Relaxed structures: MgB2

In MgB2, one B atom in 16 was replaced by O or Al. All runs used one cell of 24 atoms, in which the atoms and the lattice relaxed.

MgB2 (P6/mmm), relaxed in LDA (VASP):
{"group": "P6/mmm", "cell": {"a": 3.042, "c": 3.453}, "sites": [["B", "2d", "1/3", "2/3", 0.5], ["Mg", "1a", 0, 0, 0]]}

O substituting for B in MgB2 (P6/mmm), 1 in 16, relaxed in LDA (VASP):
24
Lattice="6.1297 -0.0116 0.0752 -3.0749 5.3258 0 0.0865 0.0499 7.0392" pbc="T T T"
B 4.622 0.876 1.735
B -0.358 2.032 1.694
B 3.069 3.565 1.735
B -1.494 4 1.694
B 3.135 1.81 1.818
B 0.085 3.6 1.779
B 1.58 4.463 1.791
O 2.033 1.174 2.484
Mg 0.153 0.088 3.394
Mg 1.549 2.733 3.603
Mg 0.066 5.301 3.603
Mg 4.633 2.675 3.738
B 4.628 0.884 5.296
B 0.046 1.791 5.261
B 3.091 1.785 5.327
B 0.027 3.566 5.288
B 3.079 3.567 5.296
B -1.501 4.47 5.261
B 1.576 4.46 5.305
B 1.559 0.9 5.359
Mg 4.572 2.64 6.912
Mg 1.564 2.711 7.022
Mg 0.055 5.325 7.022
Mg 3.088 5.333 7.038

Al substituting for B in MgB2 (P6/mmm), 1 in 16, relaxed in LDA (VASP):
{"group": "P-6m2", "cell": {"a": 6.208, "c": 7.105}, "sites": [["Al", "1a", 0, 0, 0], ["B", "1b", 0, 0, 0.5], ["B", "1c", "1/3", "2/3", 0], ["B", "1d", "1/3", "2/3", 0.5], ["B", "3j", 0.0054, 0.5027, 0], ["B", "3j", 0.3785, 0.1892, 0], ["B", "3k", 0.3338, 0.1669, 0.5], ["B", "3k", 0.5009, 0.0017, 0.5], ["Mg", "2i", "2/3", "1/3", 0.2653], ["Mg", "6n", 0.173, 0.346, 0.2664]]}
